Relaxed structures: ZrTiH2

In ZrTiH2, one Ti atom in 8 was replaced by Mn, Hf or W. All runs used one cell of 32 atoms, in which the atoms and the lattice relaxed.

Mn substituting for Ti in ZrTiH2 (Pmmm), 1 in 8, spin-polarized, relaxed in PBEsol:
{"group": "Fmmm", "cell": {"a": 9.44, "b": 12.079, "c": 12.442}, "sites": [["H", "16o", 0.1131, 0.1172, 0.5], ["H", "16o", 0.1132, 0.1274, 0], ["H", "32p", 0.1152, 0.1251, 0.2497], ["Mn", "4b", 0, 0, 0.5], ["Ti", "4a", 0, 0, 0], ["Ti", "8c", 0, 0.25, 0.25], ["Ti", "8h", 0, 0.2436, 0.5], ["Ti", "8i", 0, 0, 0.2521], ["Zr", "32p", 0.2491, 0.1244, 0.3756]]}

Hf substituting for Ti in ZrTiH2 (Pmmm), 1 in 8, relaxed in PBEsol:
{"group": "Fmmm", "cell": {"a": 9.586, "b": 12.177, "c": 12.448}, "sites": [["H", "16o", 0.1166, 0.1229, 0], ["H", "16o", 0.1181, 0.1331, 0.5], ["H", "32p", 0.1144, 0.125, 0.2502], ["Hf", "4b", 0, 0, 0.5], ["Ti", "4a", 0, 0, 0], ["Ti", "8c", 0, 0.25, 0.25], ["Ti", "8h", 0, 0.2447, 0], ["Ti", "8i", 0, 0, 0.2481], ["Zr", "32p", 0.2495, 0.1255, 0.1257]]}

W substituting for Ti in ZrTiH2 (Pmmm), 1 in 8, relaxed in PBEsol:
{"group": "Fmmm", "cell": {"a": 9.668, "b": 11.961, "c": 12.291}, "sites": [["H", "16o", 0.1107, 0.128, 0], ["H", "16o", 0.1186, 0.1199, 0.5], ["H", "32p", 0.1144, 0.1247, 0.2527], ["Ti", "4a", 0, 0, 0], ["Ti", "8c", 0, 0.25, 0.25], ["Ti", "8h", 0, 0.2433, 0.5], ["Ti", "8i", 0, 0, 0.2652], ["W", "4b", 0, 0, 0.5], ["Zr", "32p", 0.2456, 0.1249, 0.1253]]}
